Crystal record: Ti2W5C3N4 (P3m1)

The starting structure is that of WN (P-6m2), with 2/7 of the W replaced by Ti and 3/7 of the N replaced by C in one ordered arrangement.

Method
Our DFT code relaxed the cell in r2SCAN, with our DFT code's soft PAW datasets, plane waves to 500 eV, Gaussian smearing of 0.1 eV. A copy was also relaxed with PBEsol (our DFT code), the machine-learned potential SevenNet-0 and the hybrid HSE06 (our DFT code).

Computing times, on virtual CPUs of a shared AMD EPYC server
Method | k-points | One run
r2SCAN (our DFT code) | 14×14×2 | 89 s on 1 CPU
r2SCAN (VASP) | 14×14×2 | not given
PBEsol (our DFT code) | 14×14×2 | 64 s on 1 CPU
r2SCAN+SOC (our DFT code) | 14×14×2 | 3.3 min on 2 CPUs
HSE06 (our DFT code) | 13×13×2 | 70 s on 8 CPUs
SevenNet-0 | n/a | under 1 s on 1 CPU
One run is the wall time to compute the 14-atom cell from scratch, at fixed geometry with those k-points, plus any analysis of its bands, orbitals and charges, which differs between methods.

The formation energy's elemental references include diamond-cubic C. HSE06 tends to make a metal's bands too wide and its moments too large, so a GGA is often nearer to measurement. The density of states is a broadened average over interpolated bands, and can be 20% or more from the value at the Fermi level itself. The k-mesh alone can make changes of about 3% in the density of states, so its trend here is hardly resolved.

Structure
The crystal is trigonal (P3m1). Its primitive cell in extended XYZ format, in Å:
14
Lattice="2.8939 0 0 -1.447 2.5062 0 0 0 19.735" pbc="T T T"
C 1.447 0.835 2.771
C 1.447 0.835 11.296
C 1.447 0.835 14.135
N 1.447 0.835 19.701
N 1.447 0.835 5.723
N 1.447 0.835 8.376
N 1.447 0.835 16.947
Ti 0 0 4.23
Ti 0 0 9.876
W 0 0 1.448
W 0 0 7.051
W 0 0 12.648
W 0 0 15.486
W 0 0 18.326

Stability
At 0 K, PBEsol finds no imaginary vibration at the zone centre.

Properties
Method | Formation energy (eV/atom) | Bulk modulus (GPa) | Density of states within 0.4 eV of E_F (states/eV per atom) | Shear modulus (GPa)
r2SCAN | −0.576 | n/a | 0.36 | n/a
PBEsol | −0.612 | 354 | 0.37 | 222
SevenNet-0 | −0.434 | 379 | n/a | 85
HSE06 | −0.499 | 365 | 0.27 | 214